Relaxed structures: W4Se5Te3

One point defect at a time was put into W4Se5Te3: W-on-Se antisite (site 2 of 5); Se vacancy (site 4 of 5). The perfect cell has 24 atoms. Its lattice was held, and the atoms relaxed.

W4Se5Te3 (Pm), relaxed in rVV10:
{"group": "Pm", "cell": {"a": 5.94, "b": 3.442, "c": 13.735, "beta": 91.01}, "sites": [["Se", "1a", 0.3283, 0, 0.3748], ["Se", "1a", 0.6731, 0, 0.6274], ["Se", "1b", 0.1824, 0.5, 0.8665], ["Se", "1b", 0.817, 0.5, 0.1342], ["Se", "1b", 0.8236, 0.5, 0.3786], ["Te", "1a", 0.3147, 0, 0.1173], ["Te", "1a", 0.6863, 0, 0.8872], ["Te", "1b", 0.1741, 0.5, 0.6079], ["W", "1a", 0.3462, 0, 0.7476], ["W", "1a", 0.6595, 0, 0.2553], ["W", "1b", 0.15, 0.5, 0.2562], ["W", "1b", 0.8448, 0.5, 0.747]]}

W4Se5Te3 (Pm), relaxed in r2SCAN+rVV10:
{"group": "Pm", "cell": {"a": 5.848, "b": 3.386, "c": 13.705, "beta": 90.94}, "sites": [["Se", "1a", 0.3267, 0, 0.3727], ["Se", "1a", 0.6745, 0, 0.6295], ["Se", "1b", 0.1831, 0.5, 0.8648], ["Se", "1b", 0.8163, 0.5, 0.136], ["Se", "1b", 0.8225, 0.5, 0.3764], ["Te", "1a", 0.3144, 0, 0.1192], ["Te", "1a", 0.6866, 0, 0.8852], ["Te", "1b", 0.1754, 0.5, 0.6101], ["W", "1a", 0.3472, 0, 0.7477], ["W", "1a", 0.6584, 0, 0.2552], ["W", "1b", 0.149, 0.5, 0.256], ["W", "1b", 0.8459, 0.5, 0.7472]]}

A neutral W-on-Se antisite (site 2 of 5) in W4Se5Te3 (Pm), 24-atom cell, spin-polarized, relaxed in rVV10:
24
Lattice="-5.9395 -3.442 0.0514 5.9395 -3.442 -0.0514 -0.1238 -3.442 13.7346" pbc="T T T"
Te 1.947 -3.446 1.636
Te -3.993 -3.438 1.687
Se -1.01 -1.721 1.767
Se -1.02 -5.163 1.907
W 0.943 -5.163 3.549
W 4.049 -3.571 3.566
W -1.89 -3.313 3.618
W 0.798 -1.721 3.63
Se 2.008 -6.873 5.168
Se 2.008 -3.453 5.168
Se -1.003 -5.163 5.25
W 4.964 -5.163 5.315
Te -5.101 -5.163 8.316
Te 0.87 -5.163 8.285
Se -2.109 -6.889 8.581
Se -2.109 -3.437 8.581
W -1.105 -8.605 10.222
W -4.074 -6.884 10.238
W 1.865 -6.884 10.187
W -1.101 -5.163 10.213
Se 0.887 -8.605 11.841
Se 0.89 -5.163 11.841
Te 3.869 -6.884 12.099
Te -2.07 -6.884 12.151

A neutral Se vacancy (site 4 of 5) in W4Se5Te3 (Pm), 24-atom cell, relaxed in rVV10:
23
Lattice="-5.9395 -3.442 0.0514 5.9395 -3.442 -0.0514 -0.1238 -3.442 13.7346" pbc="T T T"
Te -4.142 -3.442 1.576
Te 1.759 -3.442 1.661
Se -1.15 -5.127 1.916
Se -1.15 -1.757 1.916
W 0.853 -5.273 3.527
W 3.825 -3.442 3.504
W 0.853 -1.611 3.527
W -2.237 -3.442 3.551
Se 1.839 -3.442 5.127
Se -1.156 -5.165 5.217
Se 4.784 -5.16 5.166
Te 1.018 -5.17 8.314
Te -4.922 -5.156 8.366
Se -1.964 -6.884 8.612
Se -1.962 -3.442 8.615
W -0.957 -8.605 10.245
W 2.022 -6.884 10.231
W -0.957 -5.163 10.245
W -3.922 -6.884 10.276
Se 1.033 -8.604 11.868
Se 1.033 -5.163 11.868
Te 4.023 -6.884 12.134
Te -1.92 -6.884 12.178

A neutral Se vacancy (site 4 of 5) in W4Se5Te3 (Pm), 24-atom cell, relaxed in r2SCAN+rVV10:
23
Lattice="-5.8476 -3.3863 0.0474 5.8476 -3.3863 -0.0474 -0.1129 -3.3863 13.7048" pbc="T T T"
Te -4.059 -3.386 1.613
Te 1.747 -3.386 1.676
Se -1.114 -5.045 1.924
Se -1.114 -1.728 1.924
W 0.847 -5.173 3.513
W -2.167 -3.386 3.533
W 3.78 -3.386 3.49
W 0.847 -1.599 3.513
Se 4.723 -5.075 5.124
Se 1.826 -3.386 5.088
Se -1.124 -5.084 5.172
Te 0.996 -5.085 8.329
Te -4.851 -5.074 8.376
Se -1.938 -6.773 8.623
Se -1.937 -3.386 8.626
W -0.947 -8.465 10.227
W 1.984 -6.773 10.213
W -0.947 -5.08 10.227
W -3.867 -6.773 10.254
Se 1.01 -8.466 11.821
Se 1.01 -5.079 11.821
Te -1.898 -6.773 12.125
Te 3.953 -6.773 12.083
